Orthorhombic MoMn3 from first principles

This crystal was built from MoCr3 (Cmcm) by replacing Cr by Mn.

Method
We optimised the atoms and lattice with plane-wave PBEsol in VASP, keeping the symmetry. We then ran r2SCAN (VASP) on the result. For comparison we relaxed it with the machine-learned potential MACE-MPA-0.

Computing times, on virtual CPUs of a shared Intel Xeon server
Method | k-points | One run
PBEsol (VASP) | 9×9×10 | 4.3 min on 8 CPUs
r2SCAN (VASP) | 9×9×10 | 23 min on 16 CPUs
HLE17 (VASP) | 9×9×10 | 4.9 min on 16 CPUs
MACE-MPA-0 | n/a | under 1 s on 1 CPU
One run is the wall time to compute the 8-atom cell from scratch, at fixed geometry with those k-points, plus any analysis of its bands, orbitals and charges, which differs between methods.

The formation energy's elemental references include antiferromagnetic fcc Mn. The density of states is a broadened average over interpolated bands, and can be 20% or more from the value at the Fermi level itself. Bulk MoMn3 was computed with parallel spins. At its relaxed geometry under PBEsol, one antiparallel start ends within 15 meV per magnetic atom, so the true order is left open.

Structure
The crystal is orthorhombic (Cmcm). Its primitive cell in POSCAR format:
MoMn3
1.0
2.8531 -4.1003 0
2.8531 4.1003 0
0 0 4.0822
Mn Mo
6 2
Direct
0.3772 0.6228 0.75
0.6228 0.3772 0.25
0.8681 0.6302 0.75
0.1319 0.3698 0.25
0.6302 0.8681 0.25
0.3698 0.1319 0.75
0.8652 0.1348 0.75
0.1348 0.8652 0.25

Stability
At 0 K, MACE-MPA-0 finds no imaginary vibration in a supercell of 64 atoms. In PBEsol it is unstable against its elements.

Properties
Property | PBEsol | MACE-MPA-0 | r2SCAN
Formation energy (eV/atom) | 0.077 | 0.056 | n/a
Spin moment per atom (μB) | 0.72 | n/a | 0.72
Volume per atom (Å³) | 11.94 | 12.41 | n/a
Bulk modulus (GPa) | n/a | 126 | n/a
Density of states at E_F (states/eV per atom) | 1.18 | n/a | 0.77

It has no band gap in PBEsol, and the states at the Fermi level are mainly Mn d.